Relaxed structures: CsRbGeF6

One point defect at a time was put into CsRbGeF6: Cs vacancy; Cs-on-Rb antisite; O interstitial. The perfect cell has 36 atoms. Its lattice was held, and the atoms relaxed.

A neutral Cs vacancy in CsRbGeF6 (F-43m), 36-atom cell, spin-polarized, relaxed in PBE (VASP):
{"group": "P-43m", "cell": {"a": 8.987}, "sites": [["Cs", "3d", 0, 0, 0.5], ["F", "12i", 0.0436, 0.2473, 0.7527], ["F", "12i", 0.2454, 0.2454, 0.5477], ["Ge", "4e", 0.2494, 0.2494, 0.7506], ["Rb", "1a", 0, 0, 0], ["Rb", "3c", 0, 0.5, 0.5]]}

A neutral Cs-on-Rb antisite in CsRbGeF6 (F-43m), 36-atom cell, relaxed in PBE (VASP):
{"group": "P-43m", "cell": {"a": 8.987}, "sites": [["Cs", "1a", 0, 0, 0], ["Cs", "1b", 0.5, 0.5, 0.5], ["Cs", "3d", 0, 0, 0.5], ["F", "12i", 0.0481, 0.2533, 0.7467], ["F", "12i", 0.2523, 0.2523, 0.5427], ["Ge", "4e", 0.2529, 0.2529, 0.7471], ["Rb", "3c", 0, 0.5, 0.5]]}

A neutral O interstitial in CsRbGeF6 (F-43m), 36-atom cell, relaxed in PBE (VASP):
37
Lattice="0 8.9868 0 0 0 8.9868 8.9868 0 0" pbc="T T T"
F 7.137 0.082 0.027
F 0 1.92 0.013
Ge 4.492 4.536 0.01
F 6.335 4.54 0.035
F 4.494 6.374 0.024
F 0.013 0.064 1.836
F 4.458 4.511 1.841
Rb 6.844 6.769 2.137
Cs 2.185 6.762 2.199
Rb 2.241 2.306 2.265
Cs 6.725 2.283 2.252
F 4.344 0.054 2.659
F 8.947 4.509 2.658
F 5.009 6.285 4.331
F 4.627 1.908 4.441
F 6.245 8.78 4.371
Ge 4.443 0.086 4.499
F 8.963 2.669 4.513
F 1.822 4.487 4.469
F 7.143 4.502 4.535
Ge 8.975 4.508 4.502
F 8.983 6.347 4.495
F 2.608 0.242 4.606
O 3.918 7.224 4.642
F 4.599 0.188 6.334
F 0.018 4.528 6.347
Cs 2.252 2.321 6.769
Rb 6.719 2.343 6.758
Cs 6.742 6.806 6.782
Rb 2.108 6.713 6.859
F 8.943 0.088 7.149
F 4.518 4.545 7.162
F 1.823 0.057 8.959
Ge 8.975 0.086 8.985
F 4.494 2.697 8.98
F 2.647 4.543 8.967
F 8.96 7.223 8.975
